MnSi2 (Fm-3m)

MnSi2 was derived from MnSn2 (I4/mcm) by replacing Sn by Si, then relaxing it anew from the fluorite structure.

Method
PBE: plane-wave DFT (our DFT code), gave the structure
SevenNet-l3i5: machine-learned potential, relaxed for itself
r2SCAN: meta-GGA DFT (GPAW), relaxed for itself

Computing times, on virtual CPUs of a shared Intel Xeon (Granite Rapids) server
Method | k-points | One run
PBE (our DFT code) | 12×12×12 | 15 s on 1 CPU
r2SCAN (GPAW) | 12×12×12 | not given
SevenNet-l3i5 | n/a | under 1 s on 1 CPU
One run is the wall time to compute the 3-atom cell from scratch, at fixed geometry with those k-points, plus any analysis of its bands, orbitals and charges, which differs between methods.

A machine-learned potential finds that this structure, once disturbed, distorts and gains at least 169 meV per atom. The density of states is a broadened average over interpolated bands, and can be 20% or more from the value at the Fermi level itself. PBE: This metal's shear constants change too much with the k-mesh or smearing to give. The formation energy's elemental references include antiferromagnetic fcc Mn. Bulk MnSi2 (fluorite) was computed with parallel spins. At its relaxed geometry under PBE, the lower of two antiparallel starts ends about 35 meV per magnetic atom higher, and no other order was tried.

Structure
Cubic, Fm-3m (No. 225), with a = 5.518 Å
Mn 4a (0, 0, 0)
Si 8c (1/4, 1/4, 1/4)

Properties
Property | Method and value
Formation energy (eV/atom) | PBE gives −0.071, SevenNet-l3i5 gives −0.269, r2SCAN gives −0.018
Spin moment per atom (μB) | PBE gives 0.58, r2SCAN gives 0.71
Volume per atom (Å³) | PBE gives 14.00, SevenNet-l3i5 gives 13.96, r2SCAN gives 14.17
Bulk modulus (GPa) | PBE gives 120
Density of states at E_F (states/eV per atom) | PBE gives 0.68, r2SCAN gives 0.46

It has no band gap in PBE, and the states at the Fermi level are mainly Mn d and Si p. LDA in the program GPAW disagrees on the spin moment per atom, giving 0.00 μB.

Stability
At 0 K, PBE finds no imaginary vibration at the zone centre, though SevenNet-l3i5 finds almost no stiffness against one strain. In PBE another structure, of space group I4/mmm, lies 255 meV/atom lower.